Relaxed structures: TaNb5N6

In TaNb5N6, every N atom was replaced by C or P. Each began in the structure of TaNb5N6, and the atoms and the lattice relaxed within its symmetry.

TaNb5N6 (P-6), relaxed in r2SCAN (VASP):
{"group": "P-6", "cell": {"a": 5.224, "c": 5.813}, "sites": [["N", "6l", 0.3922, 0.0016, 0.2514], ["Nb", "1c", "1/3", "2/3", 0], ["Nb", "1d", "1/3", "2/3", 0.5], ["Nb", "1e", "2/3", "1/3", 0], ["Nb", "2g", 0, 0, 0.2519], ["Ta", "1f", "2/3", "1/3", 0.5]]}

TaNb5P6 (P-6), unstable to distortion according to a learned potential, relaxed in PBEsol (VASP):
{"group": "P-6", "cell": {"a": 6.125, "c": 6.498}, "sites": [["Nb", "1c", "1/3", "2/3", 0], ["Nb", "1d", "1/3", "2/3", 0.5], ["Nb", "1e", "2/3", "1/3", 0], ["Nb", "2g", 0, 0, 0.282], ["P", "6l", 0.3887, 0.0002, 0.2504], ["Ta", "1f", "2/3", "1/3", 0.5]]}

TaNb5C6 (P-6), held on the lattice of TaNb5N6, relaxed in r2SCAN (VASP):
{"group": "P-6", "cell": {"a": 5.224, "c": 5.813}, "sites": [["C", "6l", 0.4037, 0.0001, 0.2502], ["Nb", "1c", "1/3", "2/3", 0], ["Nb", "1d", "1/3", "2/3", 0.5], ["Nb", "1e", "2/3", "1/3", 0], ["Nb", "2g", 0, 0, 0.2496], ["Ta", "1f", "2/3", "1/3", 0.5]]}

TaNb5C6 (P-6), held on the lattice of TaNb5N6, relaxed in PBEsol (VASP):
{"group": "P-6", "cell": {"a": 5.191, "c": 5.775}, "sites": [["C", "6l", 0.0001, 0.4048, 0.2499], ["Nb", "1c", "1/3", "2/3", 0], ["Nb", "1d", "1/3", "2/3", 0.5], ["Nb", "1e", "2/3", "1/3", 0], ["Nb", "2g", 0, 0, 0.25], ["Ta", "1f", "2/3", "1/3", 0.5]]}
